Relaxed structures from a DFT study of interstitial Co in PbTiO3 (P4mm)

They can include metastable forms and reference structures, such as a clean host or a free molecule. Learned potentials proposed many of the starting structures, and made any amorphous part.

A periodic cell (CoO36Pb12Ti12, charge +3, atomic moments summing to 1.9 μB), relaxed in r2SCAN:
61
Lattice="7.6846 -3.8423 4.4826 3.8423 7.6846 -4.4826 -3.8423 7.6846 4.4826" pbc="T T T"
O 3.845 5.873 -2.674
Co 3.843 7.683 -2.652
Ti 5.847 5.68 -2.298
O 1.903 1.916 -0.655
O 1.865 5.664 -0.529
O 5.84 5.663 -0.541
O 1.853 9.679 -0.526
Pb 0.027 3.821 0.048
Pb 7.671 3.828 0.046
Pb 0.003 11.551 0.007
Pb 3.864 3.836 0.105
Pb 0.006 7.68 0.082
Pb 7.692 7.668 0.069
Pb 3.846 11.525 0.064
Pb 3.831 7.643 0.301
O 5.787 0.041 1.623
O 3.832 1.875 1.742
O 7.7 1.952 1.704
O 5.748 3.819 1.718
O 3.835 5.729 1.749
O 7.697 5.702 1.707
O 0.016 5.759 1.686
O 1.917 7.685 1.731
O 5.778 7.651 1.698
O 0.015 9.606 1.662
O 3.827 9.626 1.674
O 1.89 11.552 1.677
O 1.81 0.003 1.809
O 0.001 1.809 1.816
O 1.876 3.821 1.766
O 9.714 3.84 1.821
Ti 1.902 9.619 2.128
Ti 5.747 9.585 2.054
Ti 9.526 1.839 2.199
Ti 5.778 1.919 2.171
Ti 2.006 1.996 2.237
Ti 5.77 5.73 2.171
Ti 1.902 5.769 2.177
Ti 9.519 5.834 2.204
O 5.8 -1.927 3.814
O -1.957 5.808 3.832
O 5.822 9.665 3.813
O 5.804 1.868 3.932
O 1.895 5.812 3.94
O 5.81 5.775 3.93
O 1.917 9.643 3.891
O 1.965 1.943 3.995
Pb 3.864 3.863 4.481
Pb 0.011 7.718 4.503
Pb 3.825 7.705 4.516
O 3.858 1.943 6.147
O 1.956 3.871 6.145
O -0.019 5.822 6.144
O 3.859 5.767 6.143
O 5.805 7.719 6.138
O 5.783 -0.029 6.174
O 5.733 3.85 6.168
Ti 1.908 5.828 6.538
Ti 5.82 5.809 6.548
Ti 5.816 1.897 6.554
Pb 3.854 3.847 8.068

A periodic cell (CoO36Pb12Ti12, charge +1), relaxed in r2SCAN:
61
Lattice="7.6846 -3.8423 4.4826 3.8423 7.6846 -4.4826 -3.8423 7.6846 4.4826" pbc="T T T"
O 3.841 5.778 -2.661
Co 3.838 7.675 -2.574
Ti 5.777 5.743 -2.261
O 1.88 1.896 -0.644
O 1.872 5.693 -0.508
O 5.817 5.702 -0.498
O 1.871 9.658 -0.499
Pb 0.023 3.821 0.097
Pb 7.682 3.837 0.096
Pb 0.008 7.684 0.102
Pb 7.705 7.657 0.104
Pb 3.816 11.543 0.105
Pb 0.009 11.555 0.07
Pb 3.837 3.825 0.153
Pb 3.823 7.66 0.211
O 5.772 0.022 1.644
O 3.832 1.899 1.735
O 7.696 1.924 1.692
O 5.762 3.828 1.722
O 0.007 5.75 1.693
O 7.703 5.73 1.705
O 1.898 7.688 1.74
O 5.784 7.67 1.707
O 0.002 9.619 1.683
O 3.832 9.627 1.711
O 1.906 11.552 1.704
O 1.895 0.001 1.812
O 0.001 1.889 1.822
O 1.897 3.823 1.753
O 9.624 3.839 1.825
O 3.838 5.735 1.753
Ti 1.906 9.624 2.149
Ti 5.761 9.603 2.059
Ti 5.776 1.917 2.161
Ti 9.581 1.897 2.213
Ti 5.78 5.75 2.162
Ti 1.909 5.764 2.179
Ti 9.586 5.779 2.224
Ti 1.94 1.937 2.251
O 5.819 -1.965 3.821
O -1.972 5.816 3.843
O 5.841 9.678 3.825
O 5.81 1.875 3.921
O 1.887 5.793 3.94
O 5.813 5.784 3.922
O 1.908 9.636 3.912
O 1.942 1.93 4.011
Pb 3.857 3.854 4.521
Pb -0.019 7.712 4.563
Pb 3.842 7.716 4.555
O 3.86 1.922 6.109
O 5.76 3.848 6.135
O 1.93 3.864 6.109
O 3.85 5.778 6.105
O 5.772 -0.025 6.183
O -0.02 5.792 6.169
O 5.771 7.709 6.152
Ti 1.907 5.798 6.538
Ti 5.788 1.904 6.561
Ti 5.786 5.795 6.554
Pb 3.839 3.858 8.35

A periodic cell (CoO36Pb12Ti12, charge +1, atomic moments summing to 2 μB), relaxed in r2SCAN:
61
Lattice="7.6846 -3.8423 4.4826 3.8423 7.6846 -4.4826 -3.8423 7.6846 4.4826" pbc="T T T"
O 3.839 5.677 -2.679
Co 3.843 7.675 -2.378
Ti 5.774 5.749 -2.302
O 1.858 1.894 -0.656
O 1.848 5.698 -0.548
O 5.837 5.695 -0.545
O 1.863 9.666 -0.536
Pb 0.025 3.826 0.086
Pb 7.682 3.848 0.085
Pb 3.849 3.853 0.112
Pb 0.017 7.681 0.078
Pb 7.694 7.665 0.077
Pb 3.821 11.524 0.07
Pb 0.007 11.574 0.063
Pb 3.828 7.662 0.261
O 5.766 0.016 1.645
O 3.85 1.928 1.69
O 7.672 1.912 1.662
O 5.762 3.845 1.707
O 1.948 3.851 1.721
O 0.01 5.757 1.7
O 3.851 5.784 1.697
O 7.689 5.771 1.681
O 1.925 7.684 1.68
O 5.768 7.677 1.663
O 0.001 9.615 1.681
O 3.841 9.581 1.657
O 1.953 11.527 1.667
O 1.98 0.008 1.783
O 0.01 1.987 1.794
O 9.542 3.846 1.791
Ti 5.77 1.926 2.144
Ti 5.798 5.746 2.149
Ti 1.9 9.636 2.12
Ti 5.765 9.607 2.055
Ti 1.948 1.942 2.215
Ti 9.581 1.908 2.176
Ti 1.91 5.751 2.161
Ti 9.597 5.781 2.191
O 5.819 -1.967 3.819
O -1.985 5.814 3.848
O 5.842 9.677 3.824
O 5.794 1.906 3.908
O 1.915 5.778 3.923
O 5.804 5.766 3.912
O 1.917 9.635 3.88
O 1.978 1.961 3.975
Pb 3.861 3.848 4.495
Pb -0.03 7.722 4.562
Pb 3.825 7.718 4.553
O 3.849 1.954 6.142
O 1.937 3.849 6.148
O 3.833 5.726 6.135
O -0.007 5.764 6.128
O 5.723 7.691 6.122
O 5.739 0.002 6.157
O 5.736 3.846 6.16
Ti 1.885 5.799 6.528
Ti 5.783 5.805 6.536
Ti 5.788 1.901 6.563
Pb 3.829 3.896 8.253

A periodic cell (CoO36Pb12Ti12, charge +2, atomic moments summing to 1 μB), relaxed in r2SCAN:
61
Lattice="7.6846 -3.8423 4.4826 3.8423 7.6846 -4.4826 -3.8423 7.6846 4.4826" pbc="T T T"
O 3.843 5.85 -2.657
Co 3.842 7.682 -2.612
Ti 5.819 5.717 -2.27
O 1.894 1.905 -0.649
O 1.859 5.677 -0.518
O 5.823 5.686 -0.51
O 1.858 9.669 -0.507
Pb 0.023 3.822 0.083
Pb 3.847 3.832 0.135
Pb 7.688 3.836 0.081
Pb 0.01 7.679 0.104
Pb 7.696 7.661 0.097
Pb 3.826 11.534 0.092
Pb 0.005 11.554 0.051
Pb 3.819 7.65 0.282
O 5.771 0.03 1.642
O 3.833 1.9 1.749
O 7.694 1.931 1.697
O 5.76 3.826 1.733
O 7.695 5.729 1.713
O 0.011 5.752 1.699
O 5.774 7.661 1.71
O 0.008 9.613 1.677
O 3.825 9.63 1.702
O 1.891 11.555 1.7
O 1.892 0.003 1.831
O 0.002 1.828 1.829
O 1.883 3.818 1.77
O 9.633 3.841 1.836
O 3.832 5.729 1.763
O 1.906 7.685 1.75
Ti 5.752 9.595 2.06
Ti 5.776 1.917 2.17
Ti 9.543 1.875 2.207
Ti 5.772 5.739 2.174
Ti 1.9 5.762 2.194
Ti 9.544 5.799 2.218
Ti 1.899 9.625 2.152
Ti 1.979 1.959 2.255
O 5.816 -1.955 3.818
O -1.965 5.813 3.844
O 5.835 9.68 3.822
O 5.813 1.869 3.93
O 5.811 5.782 3.934
O 1.907 9.644 3.912
O 1.954 1.936 4.015
O 1.892 5.793 3.955
Pb 3.862 3.858 4.513
Pb -0.031 7.715 4.549
Pb 3.827 7.71 4.543
O 3.859 1.925 6.137
O 1.95 3.864 6.135
O 3.855 5.775 6.126
O 5.791 7.72 6.146
O 5.784 -0.031 6.186
O 5.744 3.848 6.161
O -0.018 5.791 6.166
Ti 1.908 5.813 6.537
Ti 5.799 1.898 6.564
Ti 5.801 5.804 6.552
Pb 3.834 3.856 8.209

A periodic cell (CoO36Pb12Ti12, charge +4, atomic moments summing to 2.8 μB), relaxed in r2SCAN:
61
Lattice="7.6846 -3.8423 4.4826 3.8423 7.6846 -4.4826 -3.8423 7.6846 4.4826" pbc="T T T"
O 3.844 5.881 -2.662
Co 3.845 7.685 -2.609
Ti 5.857 5.674 -2.299
O 1.872 1.874 -0.628
O 1.858 5.668 -0.519
O 5.845 5.657 -0.541
O 1.84 9.68 -0.52
Pb 7.651 3.817 0.039
Pb -0.007 11.54 0.017
Pb 0.019 3.83 0.055
Pb 3.858 3.834 0.089
Pb -0.005 7.681 0.075
Pb 7.706 7.674 0.067
Pb 3.839 11.534 0.051
Pb 3.843 7.646 0.319
O 5.796 0.036 1.644
O 3.833 9.612 1.614
O 3.835 1.867 1.738
O 7.701 1.96 1.703
O 5.738 3.817 1.708
O 3.839 5.743 1.68
O 7.697 5.704 1.695
O 0.014 5.775 1.7
O 1.942 7.685 1.668
O 5.765 7.655 1.653
O 0.007 9.589 1.677
O 1.895 11.546 1.675
O 1.805 0.003 1.839
O 0.004 1.804 1.84
O 1.886 3.826 1.771
O 9.725 3.84 1.836
Ti 5.755 9.597 2.029
Ti 5.777 5.719 2.143
Ti 1.894 9.617 2.106
Ti 9.517 1.831 2.209
Ti 5.777 1.915 2.175
Ti 2.018 2.003 2.242
Ti 1.899 5.771 2.155
Ti 9.515 5.844 2.209
O 5.823 -1.947 3.831
O 5.828 9.669 3.797
O 5.802 1.875 3.935
O -1.979 5.837 3.854
O 1.93 5.844 3.918
O 5.794 5.78 3.902
O 1.943 9.608 3.867
O 1.985 1.95 4.002
Pb 3.867 3.878 4.487
Pb 0.019 7.72 4.503
Pb 3.825 7.702 4.521
O -0.011 5.822 6.147
O 5.789 -0.019 6.195
O 3.857 1.939 6.156
O 5.721 3.85 6.173
O 1.955 3.871 6.155
O 3.857 5.76 6.154
O 5.804 7.71 6.162
Ti 5.811 1.912 6.573
Ti 1.912 5.831 6.55
Ti 5.805 5.795 6.574
Pb 3.822 3.845 8.091

A periodic cell (CoO36Pb12Ti12, charge +4, atomic moments summing to 4.8 μB), relaxed in r2SCAN:
61
Lattice="7.6846 -3.8423 4.4826 3.8423 7.6846 -4.4826 -3.8423 7.6846 4.4826" pbc="T T T"
O 3.844 5.834 -2.671
Co 3.848 7.686 -2.583
Ti 5.868 5.665 -2.316
O 1.875 1.88 -0.606
O 5.855 5.652 -0.56
O 1.853 5.672 -0.524
O 1.831 9.687 -0.535
Pb -0.013 11.55 0.036
Pb 3.849 11.519 0.038
Pb 0.015 3.82 0.071
Pb 3.87 3.846 0.078
Pb 7.67 3.818 0.059
Pb -0.007 7.685 0.072
Pb 7.695 7.69 0.053
Pb 3.839 7.65 0.288
O 5.748 7.66 1.635
O 3.837 9.594 1.598
O 5.784 0.03 1.661
O 3.846 1.89 1.723
O 7.691 1.942 1.707
O 5.746 3.824 1.708
O 7.687 5.735 1.69
O 0.014 5.776 1.71
O 3.842 5.765 1.657
O 1.956 7.683 1.652
O 0.006 9.589 1.692
O 1.917 11.531 1.673
O 1.855 0.002 1.828
O 0.004 1.851 1.83
O 1.907 3.84 1.759
O 9.68 3.841 1.828
Ti 5.759 9.599 2.035
Ti 5.778 5.72 2.139
Ti 1.893 9.614 2.105
Ti 9.509 1.825 2.206
Ti 5.775 1.919 2.175
Ti 2.029 2.015 2.222
Ti 1.897 5.767 2.151
Ti 9.505 5.854 2.197
O 5.812 -1.947 3.848
O 5.811 9.653 3.805
O 5.795 1.891 3.936
O -1.973 5.821 3.869
O 1.945 5.836 3.912
O 5.786 5.78 3.898
O 1.953 9.602 3.866
O 2.001 1.966 3.98
Pb 3.867 3.88 4.498
Pb 0.008 7.718 4.521
Pb 3.814 7.689 4.534
O 0.001 5.795 6.139
O 5.775 -0.007 6.188
O 3.854 1.939 6.174
O 5.724 3.849 6.193
O 1.954 3.864 6.172
O 3.854 5.751 6.181
O 5.787 7.698 6.174
Ti 5.808 1.913 6.585
Ti 1.914 5.827 6.563
Ti 5.803 5.789 6.594
Pb 3.81 3.838 8.079

A periodic cell (CoO36Pb12Ti12, charge +5), relaxed in r2SCAN:
61
Lattice="7.6846 -3.8423 4.4826 3.8423 7.6846 -4.4826 -3.8423 7.6846 4.4826" pbc="T T T"
O 3.882 6.232 -2.558
O 3.892 9.234 -2.522
Co 4.856 7.71 -1.656
O 5.959 6.38 -0.973
O 1.845 5.883 -0.506
O 1.762 9.532 -0.494
O 1.862 2.091 -0.429
Pb 11.353 3.88 -0.045
Pb 3.932 4.02 -0.043
Pb 7.654 3.908 0.089
Pb -0.068 7.697 0.184
Pb 7.619 7.679 0.163
Pb 3.608 7.693 0.455
O 2.017 0.019 1.25
O 3.897 2.036 1.435
O 5.689 0.008 1.516
O 9.384 3.909 1.641
O 7.618 5.943 1.609
O 7.649 1.892 1.747
Ti 2.075 2.015 1.673
O 1.84 3.837 1.738
O 5.791 3.906 1.72
O 3.804 5.766 1.711
O 5.65 7.698 1.739
O 3.806 9.647 1.727
Ti 2.064 13.39 1.654
O -0.069 5.776 1.803
O 1.89 7.694 1.813
O -0.064 9.55 1.81
O 1.773 11.569 1.769
Ti 5.749 1.915 2.041
Ti 9.583 2.011 2.211
Ti 1.868 5.697 2.194
Ti 9.603 5.733 2.23
Ti 5.734 5.768 2.224
Ti 5.749 9.601 2.222
Ti 1.868 9.693 2.194
Ti -1.945 5.721 2.273
O 2.13 1.342 3.529
O 5.519 -1.632 3.792
O 5.521 1.63 3.811
O 1.939 5.67 3.943
O 1.931 9.683 3.942
O 5.787 5.768 3.989
O 5.815 9.628 3.978
O -2.027 5.615 4.057
Pb 0.177 7.718 4.305
Pb 7.498 0.153 4.458
Pb 0.192 3.692 4.453
Pb 7.581 7.55 4.532
Pb 3.91 7.733 4.611
Pb 3.919 3.845 4.653
O 0.049 5.631 5.927
O 3.83 1.723 6.12
O 5.844 -0.067 6.221
O 2.001 3.792 6.182
O 3.847 5.845 6.235
O 5.859 7.773 6.287
O 5.623 3.805 6.394
Ti 1.907 5.829 6.513
Ti 5.727 5.829 6.753

A periodic cell (CoO36Pb12Ti12, charge +5, atomic moments summing to 1.9 μB), relaxed in r2SCAN:
61
Lattice="7.6846 -3.8423 4.4826 3.8423 7.6846 -4.4826 -3.8423 7.6846 4.4826" pbc="T T T"
O 3.838 6.289 -2.6
O 3.852 9.146 -2.589
Co 4.738 7.7 -1.724
O 5.773 6.334 -0.996
O 1.823 5.87 -0.52
O 1.79 9.564 -0.486
O 1.863 2.1 -0.428
Pb 3.941 4.039 -0.054
Pb 7.661 3.899 0.071
Pb 7.614 7.685 0.091
Pb -0.085 7.675 0.18
Pb 3.605 7.702 0.473
O 1.998 0.009 1.242
O 3.893 2.023 1.506
O 5.708 0.003 1.631
O 7.656 1.912 1.681
Ti 2.082 2.026 1.661
O 5.765 3.922 1.666
O 9.369 3.9 1.651
O 3.785 5.762 1.696
O 7.615 5.909 1.703
O 5.626 7.701 1.737
O 3.798 9.657 1.71
Ti 2.096 13.376 1.651
O 1.8 3.833 1.765
O -0.056 5.793 1.803
O 1.888 7.699 1.831
O -0.06 9.568 1.81
O 1.742 11.575 1.792
Ti 5.782 1.96 2.063
Ti 9.543 2.01 2.196
Ti 1.858 5.709 2.211
Ti 9.524 5.742 2.229
Ti 5.744 5.775 2.22
Ti 5.777 9.602 2.207
Ti 1.864 9.689 2.199
Ti -1.945 5.703 2.285
Ti -1.935 9.664 2.271
O 1.939 1.38 3.496
O 5.77 -1.922 3.816
O 5.735 1.881 3.84
O 1.934 5.708 3.965
O 5.773 5.754 3.985
O 1.92 9.667 3.951
O 5.805 9.689 3.97
O -1.977 5.58 4.067
Pb 0.182 3.674 4.425
Pb 0.215 7.713 4.361
Pb 7.472 11.599 4.368
Pb 7.519 0.172 4.467
Pb 7.59 7.543 4.528
Pb 3.96 3.833 4.642
Pb 3.908 7.717 4.612
O 0.061 5.631 6.014
O 2.001 3.776 6.124
O 5.894 -0.072 6.245
O 3.844 1.766 6.198
O 3.882 5.823 6.184
O 5.85 7.779 6.267
O 5.65 3.817 6.415
Ti 1.969 5.78 6.518

A periodic cell (CoO36Pb12Ti12, charge +5, atomic moments summing to 3.7 μB), relaxed in r2SCAN:
61
Lattice="7.6846 -3.8423 4.4826 3.8423 7.6846 -4.4826 -3.8423 7.6846 4.4826" pbc="T T T"
O 3.841 5.88 -2.634
Co 3.845 7.685 -2.558
Ti 5.849 5.674 -2.286
O 1.865 1.934 -0.601
O 1.842 5.627 -0.5
O 5.844 5.614 -0.524
O 1.821 9.717 -0.501
Pb -0.017 11.541 0.044
Pb 0.016 3.827 0.092
Pb 3.862 3.832 0.117
Pb 7.665 3.82 0.067
Pb -0.008 7.68 0.093
Pb 7.698 7.68 0.071
Pb 3.839 11.536 0.072
Pb 3.822 7.648 0.322
O 3.835 9.616 1.625
O 5.786 0.036 1.653
O 7.7 1.962 1.71
O 5.738 3.817 1.725
O 3.834 5.746 1.68
O 7.698 5.706 1.699
O 0.008 5.776 1.722
O 1.947 7.686 1.689
O 5.749 7.655 1.65
O -0.002 9.595 1.695
O 1.883 11.547 1.673
O 3.832 1.874 1.753
O 1.875 3.826 1.781
O 1.808 0.001 1.868
O 0.003 1.806 1.872
O 9.721 3.841 1.868
Ti 5.764 9.595 2.026
Ti 5.777 5.718 2.141
Ti 1.882 9.624 2.114
Ti 9.518 1.834 2.222
Ti 5.772 1.915 2.179
Ti 1.889 5.764 2.17
Ti 9.516 5.844 2.224
Ti 2.012 2.004 2.263
O 5.839 -1.944 3.847
O 5.836 9.661 3.805
O 5.804 1.874 3.944
O -1.986 5.78 3.879
O 1.933 5.824 3.934
O 5.79 5.786 3.904
O 1.937 9.644 3.879
O 1.992 1.979 4.028
Pb 3.885 3.874 4.532
Pb -0.004 7.717 4.53
Pb 3.805 7.695 4.538
O 5.792 -0.023 6.191
O 3.86 1.918 6.159
O 1.967 3.872 6.186
O 5.714 3.851 6.227
O -0.009 5.811 6.17
O 3.859 5.781 6.155
O 5.803 7.715 6.153
Ti 5.804 1.903 6.592
Ti 1.916 5.831 6.557
Ti 5.796 5.799 6.594
Pb 3.798 3.832 8.107

A periodic cell (CoO69Pb23Ti23, charge +3, atomic moments summing to 1.9 μB), relaxed in r2SCAN:
116
Lattice="-11.5269 3.8423 0 0 -11.5269 4.4826 -3.8423 7.6846 8.9651" pbc="T T T"
O -5.783 0.013 1.639
O -3.842 -1.867 1.674
O -9.646 0.012 1.666
O -3.833 1.884 1.668
O -7.696 1.964 1.664
O -1.811 -0.002 1.773
O -11.532 2.032 1.778
Co -11.528 3.841 1.806
O -9.72 3.839 1.762
Ti -9.621 -1.929 2.106
Ti -5.791 -1.907 2.118
Ti -5.766 1.917 2.118
Ti -2.015 -2.003 2.174
Ti -9.525 1.834 2.164
Ti -2.005 1.999 2.171
O -9.617 -5.781 3.803
O -5.776 -5.795 3.871
O -1.886 -5.793 3.871
O -9.639 -1.958 3.867
O -1.992 -1.987 3.925
O -5.784 -1.931 3.877
O -9.546 1.858 3.915
O -5.769 1.906 3.872
O -1.986 1.967 3.921
O -9.551 5.814 3.917
Pb -7.63 -7.676 4.495
Pb -3.844 -7.661 4.535
Pb -11.523 -3.802 4.507
Pb -7.655 -3.825 4.549
Pb -3.852 -3.856 4.598
Pb -11.531 -0.008 4.593
Pb -7.676 -0.023 4.594
Pb -3.867 -0.024 4.6
Pb -7.696 3.809 4.572
Pb -3.859 3.827 4.562
Pb -11.537 3.825 4.764
O -5.745 -7.701 6.126
O -11.524 -1.931 6.147
O -5.772 3.821 6.144
O -7.697 5.766 6.149
O -13.452 7.672 6.145
O -1.88 -7.7 6.16
O -7.686 -5.821 6.155
O -3.827 -5.795 6.172
O -9.639 -3.86 6.156
O -5.779 -3.872 6.171
O -1.924 -3.857 6.192
O -7.695 -1.957 6.164
O -3.857 -1.949 6.194
O -9.603 -0.01 6.187
O -5.77 -0.018 6.184
O -11.529 1.91 6.203
O -7.683 1.909 6.178
O -3.855 1.919 6.169
O -13.463 3.831 6.2
O -9.602 3.839 6.19
O -11.532 5.76 6.189
O -11.526 -5.877 6.252
Ti -5.804 5.721 6.547
Ti -5.742 -5.788 6.619
Ti -1.904 -5.761 6.63
Ti -9.516 -5.686 6.649
Ti -9.61 -1.913 6.62
Ti -5.776 -1.938 6.635
Ti -1.94 -1.942 6.644
Ti -9.587 1.907 6.632
Ti -5.768 1.906 6.62
Ti -13.474 5.771 6.614
Ti -9.599 5.786 6.609
O -5.736 5.792 8.31
O -13.473 9.636 8.302
O -5.766 -5.79 8.377
O -13.43 -1.935 8.389
O -9.614 -1.93 8.377
O -5.772 -1.935 8.394
O -13.458 1.906 8.403
O -9.576 1.927 8.392
O -5.746 1.95 8.381
O -13.487 5.805 8.375
O -9.584 5.81 8.375
Pb -3.841 -3.842 8.943
Pb -11.508 -3.854 9.044
Pb -7.683 -3.829 9.04
Pb -11.5 0.008 9.026
Pb -7.7 0.024 9.026
Pb -3.844 0.011 9.011
Pb -7.703 3.831 9.03
Pb -3.847 3.81 8.98
Pb -11.502 3.867 9.03
Pb -11.518 7.671 9.011
Pb -7.73 7.684 8.986
O -3.842 -5.736 10.638
O -9.603 -3.836 10.648
O -5.731 -3.844 10.636
O -11.509 -1.917 10.614
O -7.695 -1.917 10.616
O -3.84 -1.944 10.627
O -13.473 0.002 10.629
O -9.597 0.011 10.63
O -5.763 0.018 10.607
O -11.501 1.936 10.6
O -7.67 1.948 10.633
O -3.844 1.924 10.606
O -13.447 3.863 10.592
O -9.597 3.866 10.626
O -5.729 3.858 10.637
O -11.541 5.788 10.622
Ti -13.404 -1.958 11.02
Ti -5.798 -1.876 11.017
Ti -13.398 1.966 11.004
Ti -9.599 -1.91 11.072
Ti -9.586 1.931 11.071
Ti -5.751 1.916 11.075
Pb -3.833 -3.837 12.489
O -9.603 -1.911 12.839
O -5.735 -1.939 12.781

A periodic cell (CoO69Pb23Ti23, charge +1), relaxed in r2SCAN:
116
Lattice="-11.5269 3.8423 0 0 -11.5269 4.4826 -3.8423 7.6846 8.9651" pbc="T T T"
O -3.836 -1.902 1.681
O -9.62 0.01 1.676
O -5.77 0.002 1.657
O -7.695 1.932 1.672
O -3.836 1.906 1.676
O -1.902 -0.005 1.785
O -11.53 1.937 1.791
O -9.629 3.836 1.776
Co -11.529 3.837 1.88
Ti -9.611 -1.919 2.116
Ti -5.768 -1.917 2.126
Ti -5.767 1.915 2.12
Ti -1.949 -1.946 2.198
Ti -9.584 1.894 2.19
Ti -1.946 1.938 2.189
O -9.647 -5.805 3.805
O -5.778 -5.786 3.875
O -1.904 -5.783 3.878
O -9.622 -1.946 3.875
O -5.769 -1.93 3.884
O -9.564 1.873 3.948
O -5.77 1.909 3.877
O -1.964 1.954 3.947
O -9.572 5.793 3.947
O -1.971 -1.971 3.957
Pb -7.679 -7.688 4.554
Pb -3.838 -7.692 4.574
Pb -7.684 -3.851 4.577
Pb -3.85 -3.858 4.595
Pb -11.524 -3.842 4.554
Pb -11.529 -0.014 4.595
Pb -7.682 -0.016 4.588
Pb -3.857 -0.012 4.6
Pb -7.699 3.821 4.575
Pb -3.853 3.825 4.554
Pb -11.533 3.836 4.674
O -5.762 -7.698 6.134
O -11.526 -1.936 6.147
O -5.776 3.832 6.144
O -13.454 7.679 6.147
O -1.905 -7.704 6.154
O -7.697 -5.792 6.152
O -3.842 -5.79 6.164
O -9.618 -3.863 6.155
O -5.775 -3.862 6.166
O -1.928 -3.861 6.182
O -7.69 -1.946 6.154
O -3.854 -1.944 6.184
O -9.6 -0.016 6.176
O -5.766 -0.01 6.173
O -11.527 1.899 6.19
O -7.681 1.907 6.169
O -3.855 1.927 6.167
O -13.469 3.836 6.193
O -9.593 3.839 6.189
O -11.53 5.774 6.191
O -7.689 5.767 6.152
O -11.528 -5.791 6.26
Ti -5.78 5.749 6.535
Ti -5.767 -5.783 6.608
Ti -1.915 -5.778 6.614
Ti -9.608 -1.93 6.611
Ti -5.773 -1.931 6.62
Ti -1.927 -1.934 6.626
Ti -9.595 1.911 6.621
Ti -5.768 1.917 6.616
Ti -13.463 5.769 6.616
Ti -9.601 5.774 6.616
Ti -9.585 -5.748 6.672
O -5.708 5.818 8.301
O -13.501 9.655 8.3
O -5.781 -5.791 8.365
O -13.432 -1.949 8.372
O -9.61 -1.934 8.368
O -5.781 -1.921 8.378
O -13.444 1.917 8.385
O -9.586 1.923 8.38
O -5.758 1.943 8.376
O -13.469 5.795 8.375
O -9.586 5.79 8.377
Pb -7.695 -3.836 9.036
Pb -3.84 -3.841 8.98
Pb -11.508 0.005 9.024
Pb -7.699 0.025 9.037
Pb -3.839 0.021 9.017
Pb -3.843 3.846 9.039
Pb -11.504 3.865 9.034
Pb -7.698 7.683 9.043
Pb -11.513 -3.853 9.056
Pb -7.684 3.848 9.062
Pb -11.532 7.686 9.052
O -3.842 -5.76 10.578
O -9.596 -3.836 10.648
O -5.759 -3.839 10.576
O -11.516 -1.924 10.622
O -7.691 -1.91 10.619
O -3.84 -1.913 10.567
O -13.444 0.001 10.573
O -9.605 0.005 10.63
O -5.765 0.016 10.611
O -11.512 1.932 10.606
O -7.679 1.934 10.637
O -3.842 1.924 10.622
O -13.441 3.858 10.601
O -9.6 3.853 10.633
O -5.752 3.855 10.645
O -11.529 5.776 10.63
Ti -13.431 -1.937 11.016
Ti -5.778 -1.897 11.008
Ti -13.426 1.944 11.004
Ti -9.602 -1.917 11.082
Ti -9.598 1.924 11.079
Ti -5.755 1.925 11.083
Pb -3.847 -3.833 12.79
O -5.711 -1.966 12.774
O -9.604 -1.918 12.845
